Trigonal Ca3RhCrO6 from first principles

The starting structure is that of Ca3RhFeO6 (R-3c), with Fe replaced by Cr.

VASP relaxed the atoms and the lattice in PBE+U, with PBE PAW potentials (O, Ca_pv, Cr_pv, Rh_pv), a 520 eV cutoff, Gaussian smearing of 0.05 eV, U = 3.7 eV on Cr d and 4×4×4 k-points along the computed cell's own vectors. r2SCAN was run once at that geometry, with no U, from the same starting spins. Its potential for Cr has the 3p shell in the core. The spins are collinear and spin–orbit coupling is left out, so no moment has an orbital part. An atom's moment is the part within a sphere round it, so the atoms' moments needn't add up to the cell's. In a test, such moments on V to Ni lay typically 0.2 to 0.4 μB from measured ordered moments. In a test, a search of spin orders like the one below ended with antiparallel spins for three in four known antiferromagnets, and with parallel ones for seven in eight ferromagnets.

Computing times, on virtual CPUs of a shared Intel Xeon server
Method | k-points | Work | Runs | Total CPU time
PBE+U (VASP) | 4×4×4 | 1 cell of 22 atoms, relaxed | 4 | 82 min
r2SCAN (VASP) | 4×4×4 | 1 cell of 22 atoms, fixed geometry | 1 | 37 min
A total includes any relaxation, mostly from another method's geometry, and further runs for band edges, spin states, other properties or references, whose cells and meshes can differ.

The PBE+U formation energy is against the pure elements, each relaxed by the same method but with no U on Cr. It includes the fitted corrections of Wang et al. (2021) that the Materials Project uses: −0.687 eV for each O and −1.999 eV for each Cr. In a test on known compounds, such values lay typically 0.05 eV per atom from measured enthalpies, and over 0.18 in one case of ten. It doesn't show whether the crystal is stable against other compounds.

The crystal is trigonal (R-3c). Its 22-atom cell in JSON:
{"lattice_angstrom": [[4.585, 2.6471, 3.6629], [-4.585, 2.6471, 3.6629], [0.0, -5.2943, 3.6629]], "species": ["O", "O", "O", "O", "O", "O", "O", "O", "O", "O", "O", "O", "Ca", "Ca", "Ca", "Ca", "Ca", "Ca", "Cr", "Cr", "Rh", "Rh"], "fractional": [[0.301, 0.968, 0.0948], [0.0948, 0.301, 0.968], [0.968, 0.0948, 0.301], [0.4052, 0.532, 0.199], [0.532, 0.199, 0.4052], [0.199, 0.4052, 0.532], [0.699, 0.032, 0.9052], [0.9052, 0.699, 0.032], [0.032, 0.9052, 0.699], [0.5948, 0.468, 0.801], [0.468, 0.801, 0.5948], [0.801, 0.5948, 0.468], [0.6173, 0.8827, 0.25], [0.25, 0.6173, 0.8827], [0.8827, 0.25, 0.6173], [0.3827, 0.1173, 0.75], [0.75, 0.3827, 0.1173], [0.1173, 0.75, 0.3827], [0.25, 0.25, 0.25], [0.75, 0.75, 0.75], [0.0, 0.0, 0.0], [0.5, 0.5, 0.5]]}

Spin moments in μB, in the same order of atoms:
PBE+U: −0.02 −0.02 −0.02 −0.02 −0.02 −0.02 0.02 0.02 0.02 0.02 0.02 0.02 0.00 0.00 0.00 0.00 0.00 0.00 2.96 −2.96 0.00 0.00
r2SCAN: 0.00 0.00 0.00 0.00 0.00 0.00 0.00 0.00 0.00 0.00 0.00 0.00 0.00 0.00 0.00 0.00 0.00 0.00 2.87 −2.87 0.00 0.00

Net spin moment of the 22-atom cell: PBE+U gives 0.00 μB, r2SCAN gives 0.00 μB
Formation energy: PBE+U gives −2.604 eV/atom
Volume: PBE+U gives 12.12 Å³ per atom

In PBE+U the state given has antiparallel spins that cancel, and a gap at the computed k-points. Its spins started with sizes of 4 μB on Cr. The crystal was first relaxed from a start with parallel spins, and one other pattern of signs was then tried at that geometry. That lay 5 meV per atom of Cr below the first state, so it was relaxed in its turn and is the one given. The first had parallel spins, with a net moment of 6.00 μB for this cell. So small a difference leaves the true order open. The relaxation kept the symmetry of the atoms and their starting spins. Any distortions of under 0.02 Å were then averaged out.